Monoclinic NbPt6Ni2 from first principles

The starting structure is a calculated one from the Alexandria database (agm005671489).

Our DFT code relaxed the cell in r2SCAN, with our DFT code's soft PAW datasets, plane waves to 500 eV, Gaussian smearing of 0.1 eV. That geometry also served for the hybrid HSE06 (our DFT code). A copy was also relaxed with PBEsol (our DFT code) and the machine-learned potential MACE-MPA-0.

Computing times, on virtual CPUs of a shared AMD EPYC server
Method | k-points | One run
r2SCAN (our DFT code) | 9×9×6 | 1.7 min on 2 CPUs
r2SCAN (VASP) | 9×9×6 | not given
PBEsol (our DFT code) | 9×9×6 | 94 s on 1 CPU
r2SCAN (our DFT code, second run) | 9×9×6 | 83 s on 1 CPU
HSE06 (our DFT code) | 9×9×6 | 62 s on 12 CPUs
HSE12s (our DFT code) | 9×9×6 | 97 s on 12 CPUs
MACE-MPA-0 | n/a | under 1 s on 1 CPU
One run is the wall time to compute the 9-atom cell from scratch, at fixed geometry with those k-points, plus any analysis of its bands, orbitals and charges, which differs between methods.

The properties listed below are for a state with no moment on Ni. HSE06 tends to make a metal's bands too wide and its moments too large, so a GGA is often nearer to measurement. The density of states is a broadened average over interpolated bands, and can be 20% or more from the value at the Fermi level itself.

Property | r2SCAN | HSE06 | PBEsol | MACE-MPA-0
Formation energy (eV/atom) | −0.349 | n/a | −0.342 | −0.326
Volume per atom (Å³) | 14.49 | n/a | 14.25 | 14.89
Bulk modulus (GPa) | n/a | n/a | 268 | 242
Density of states at E_F (states/eV per atom) | 0.92 | 0.63 | 0.96 | n/a
Shear modulus (GPa) | n/a | n/a | 98 | 80
Debye temperature from elasticity (K) | n/a | n/a | 322 | 294
Highest phonon at Γ (cm⁻¹) | n/a | n/a | 232 | 207

It has no band gap in r2SCAN, and the states at the Fermi level are mainly Pt d and Ni d. It has none in HSE06 or HSE12s either.

At 0 K, PBEsol finds no imaginary vibration at the zone centre.

{"space_group": "C2/m (No. 12)", "abc_angstrom": [11.666, 3.842, 6.151], "angles": [90, 108.92, 90], "sites": [["Ni", "4i", 0.5525, 0, 0.3319], ["Nb", "2a", 0, 0, 0], ["Pt", "4i", 0.1061, 0, 0.6664], ["Pt", "4i", 0.2196, 0, 0.3346], ["Pt", "4i", 0.6578, 0, 0.0025]]}